Relaxed structures: In2CoNiBi2

A uniaxial stress strained In2CoNiBi2 along [0001]. Positive strain is tensile. The atoms and the rest of the lattice relaxed, so that the only stress is the imposed one.

In2CoNiBi2 (R3m), +0.75% uniaxial strain along [0001], relaxed in PBEsol (VASP):
{"group": "R3m", "cell": {"a": 4.417, "c": 22.391}, "sites": [["Bi", "3a", 0, 0, 0.6318], ["Bi", "3a", 0, 0, 0.8711], ["Co", "3a", 0, 0, 0.9988], ["In", "3a", 0, 0, 0.1184], ["In", "3a", 0, 0, 0.3805], ["Ni", "3a", 0, 0, 0.4995]]}

In2CoNiBi2 (R3m), +1.5% uniaxial strain along [0001], relaxed in PBEsol (VASP):
{"group": "R3m", "cell": {"a": 4.404, "c": 22.558}, "sites": [["Bi", "3a", 0, 0, 0.6318], ["Bi", "3a", 0, 0, 0.8712], ["Co", "3a", 0, 0, 0.9991], ["In", "3a", 0, 0, 0.1182], ["In", "3a", 0, 0, 0.3807], ["Ni", "3a", 0, 0, 0.499]]}

In2CoNiBi2 (R3m), +2.25% uniaxial strain along [0001], relaxed in PBEsol (VASP):
{"group": "R3m", "cell": {"a": 4.391, "c": 22.725}, "sites": [["Bi", "3a", 0, 0, 0.1288], ["Bi", "3a", 0, 0, 0.3681], ["Co", "3a", 0, 0, 0.0005], ["In", "3a", 0, 0, 0.6191], ["In", "3a", 0, 0, 0.882], ["Ni", "3a", 0, 0, 0.5015]]}

In2CoNiBi2 (R3m), +2.25% uniaxial strain along [0001], other dimensions held, relaxed in PBEsol (VASP):
{"group": "R3m", "cell": {"a": 4.43, "c": 22.725}, "sites": [["Bi", "3a", 0, 0, 0.129], ["Bi", "3a", 0, 0, 0.3679], ["Co", "3a", 0, 0, 0.0006], ["In", "3a", 0, 0, 0.6193], ["In", "3a", 0, 0, 0.8818], ["Ni", "3a", 0, 0, 0.5014]]}
